Relaxed structures: Ba2AgAu4Sb3

In Ba2AgAu4Sb3, every Ba atom was replaced by Ca or Sr. Each began in the structure of Ba2AgAu4Sb3, and the atoms and the lattice relaxed within its symmetry.

Ba2AgAu4Sb3 (P-4m2), relaxed in vdW-DF-cx (VASP):
{"group": "P-4m2", "cell": {"a": 4.785, "c": 11.05}, "sites": [["Ag", "1a", 0, 0, 0], ["Au", "1c", 0.5, 0.5, 0.5], ["Au", "1d", 0, 0, 0.5], ["Au", "2g", 0, 0.5, 0.8741], ["Ba", "2g", 0, 0.5, 0.2533], ["Sb", "1b", 0.5, 0.5, 0], ["Sb", "2g", 0, 0.5, 0.631]]}

Ba2AgAu4Sb3 (P-4m2), relaxed in r2SCAN+SOC (our DFT code):
{"group": "P-4m2", "cell": {"a": 4.847, "c": 11.008}, "sites": [["Ag", "1a", 0, 0, 0], ["Au", "1c", 0.5, 0.5, 0.5], ["Au", "1d", 0, 0, 0.5], ["Au", "2g", 0, 0.5, 0.8759], ["Ba", "2g", 0, 0.5, 0.2556], ["Sb", "1b", 0.5, 0.5, 0], ["Sb", "2g", 0, 0.5, 0.6297]]}

Ba2AgAu4Sb3 (P-4m2), relaxed in HSE06 (our DFT code):
{"group": "P-4m2", "cell": {"a": 4.795, "c": 11.289}, "sites": [["Ag", "1a", 0, 0, 0], ["Au", "1c", 0.5, 0.5, 0.5], ["Au", "1d", 0, 0, 0.5], ["Au", "2g", 0, 0.5, 0.8718], ["Ba", "2g", 0, 0.5, 0.2552], ["Sb", "1b", 0.5, 0.5, 0], ["Sb", "2g", 0, 0.5, 0.6318]]}

Ca2AgAu4Sb3 (P-4m2), unstable to distortion according to a learned potential, relaxed in PBEsol (our DFT code):
{"group": "P-4m2", "cell": {"a": 4.417, "c": 11.837}, "sites": [["Ag", "1a", 0, 0, 0], ["Au", "1c", 0.5, 0.5, 0.5], ["Au", "1d", 0, 0, 0.5], ["Au", "2g", 0, 0.5, 0.859], ["Ca", "2g", 0, 0.5, 0.2557], ["Sb", "1b", 0.5, 0.5, 0], ["Sb", "2g", 0, 0.5, 0.6396]]}

Ca2AgAu4Sb3 (P-4m2), unstable to distortion according to a learned potential, relaxed in r2SCAN+SOC (our DFT code):
{"group": "P-4m2", "cell": {"a": 4.469, "c": 11.814}, "sites": [["Ag", "1a", 0, 0, 0], ["Au", "1c", 0.5, 0.5, 0.5], ["Au", "1d", 0, 0, 0.5], ["Au", "2g", 0, 0.5, 0.8597], ["Ca", "2g", 0, 0.5, 0.2576], ["Sb", "1b", 0.5, 0.5, 0], ["Sb", "2g", 0, 0.5, 0.6393]]}

Ca2AgAu4Sb3 (P-4m2), unstable to distortion according to a learned potential, relaxed in HSE06 (our DFT code):
{"group": "P-4m2", "cell": {"a": 4.482, "c": 11.887}, "sites": [["Ag", "1a", 0, 0, 0], ["Au", "1c", 0.5, 0.5, 0.5], ["Au", "1d", 0, 0, 0.5], ["Au", "2g", 0, 0.5, 0.8593], ["Ca", "2g", 0, 0.5, 0.2619], ["Sb", "1b", 0.5, 0.5, 0], ["Sb", "2g", 0, 0.5, 0.6393]]}

Sr2AgAu4Sb3 (P-4m2), unstable to distortion according to a learned potential, relaxed in PBEsol (our DFT code):
{"group": "P-4m2", "cell": {"a": 4.614, "c": 11.337}, "sites": [["Ag", "1a", 0, 0, 0], ["Au", "1c", 0.5, 0.5, 0.5], ["Au", "1d", 0, 0, 0.5], ["Au", "2g", 0, 0.5, 0.8671], ["Sb", "1b", 0.5, 0.5, 0], ["Sb", "2g", 0, 0.5, 0.6348], ["Sr", "2g", 0, 0.5, 0.2541]]}

Sr2AgAu4Sb3 (P-4m2), unstable to distortion according to a learned potential, relaxed in vdW-DF-cx (VASP):
{"group": "P-4m2", "cell": {"a": 4.622, "c": 11.391}, "sites": [["Ag", "1a", 0, 0, 0], ["Au", "1c", 0.5, 0.5, 0.5], ["Au", "1d", 0, 0, 0.5], ["Au", "2g", 0, 0.5, 0.8667], ["Sb", "1b", 0.5, 0.5, 0], ["Sb", "2g", 0, 0.5, 0.6351], ["Sr", "2g", 0, 0.5, 0.254]]}

Sr2AgAu4Sb3 (P-4m2), unstable to distortion according to a learned potential, relaxed in r2SCAN+SOC (our DFT code):
{"group": "P-4m2", "cell": {"a": 4.663, "c": 11.356}, "sites": [["Ag", "1a", 0, 0, 0], ["Au", "1c", 0.5, 0.5, 0.5], ["Au", "1d", 0, 0, 0.5], ["Au", "2g", 0, 0.5, 0.8678], ["Sb", "1b", 0.5, 0.5, 0], ["Sb", "2g", 0, 0.5, 0.6347], ["Sr", "2g", 0, 0.5, 0.256]]}

Sr2AgAu4Sb3 (P-4m2), unstable to distortion according to a learned potential, relaxed in HSE06 (our DFT code):
{"group": "P-4m2", "cell": {"a": 4.629, "c": 11.6}, "sites": [["Ag", "1a", 0, 0, 0], ["Au", "1c", 0.5, 0.5, 0.5], ["Au", "1d", 0, 0, 0.5], ["Au", "2g", 0, 0.5, 0.8644], ["Sb", "1b", 0.5, 0.5, 0], ["Sb", "2g", 0, 0.5, 0.6357], ["Sr", "2g", 0, 0.5, 0.2575]]}

Sr2AgAu4Sb3 (P-4m2), held on the lattice of Ba2AgAu4Sb3, relaxed in r2SCAN (our DFT code):
{"group": "P-4m2", "cell": {"a": 4.85, "c": 11.07}, "sites": [["Ag", "1a", 0, 0, 0], ["Au", "1c", 0.5, 0.5, 0.5], ["Au", "1d", 0, 0, 0.5], ["Au", "2g", 0, 0.5, 0.8744], ["Sb", "1b", 0.5, 0.5, 0], ["Sb", "2g", 0, 0.5, 0.632], ["Sr", "2g", 0, 0.5, 0.2608]]}

Sr2AgAu4Sb3 (P-4m2), held on the lattice of Ba2AgAu4Sb3, relaxed in PBEsol (our DFT code):
{"group": "P-4m2", "cell": {"a": 4.777, "c": 11.005}, "sites": [["Ag", "1a", 0, 0, 0], ["Au", "1c", 0.5, 0.5, 0.5], ["Au", "1d", 0, 0, 0.5], ["Au", "2g", 0, 0.5, 0.8736], ["Sb", "1b", 0.5, 0.5, 0], ["Sb", "2g", 0, 0.5, 0.6319], ["Sr", "2g", 0, 0.5, 0.2577]]}

Sr2AgAu4Sb3 (P-4m2), held on the lattice of Ba2AgAu4Sb3, relaxed in r2SCAN+SOC (our DFT code):
{"group": "P-4m2", "cell": {"a": 4.847, "c": 11.007}, "sites": [["Ag", "1a", 0, 0, 0], ["Au", "1c", 0.5, 0.5, 0.5], ["Au", "1d", 0, 0, 0.5], ["Au", "2g", 0, 0.5, 0.8749], ["Sb", "1b", 0.5, 0.5, 0], ["Sb", "2g", 0, 0.5, 0.6315], ["Sr", "2g", 0, 0.5, 0.261]]}

Sr2AgAu4Sb3 (P-4m2), held on the lattice of Ba2AgAu4Sb3, relaxed in HSE06 (our DFT code):
{"group": "P-4m2", "cell": {"a": 4.795, "c": 11.288}, "sites": [["Ag", "1a", 0, 0, 0], ["Au", "1c", 0.5, 0.5, 0.5], ["Au", "1d", 0, 0, 0.5], ["Au", "2g", 0, 0.5, 0.8707], ["Sb", "1b", 0.5, 0.5, 0], ["Sb", "2g", 0, 0.5, 0.6337], ["Sr", "2g", 0, 0.5, 0.2594]]}
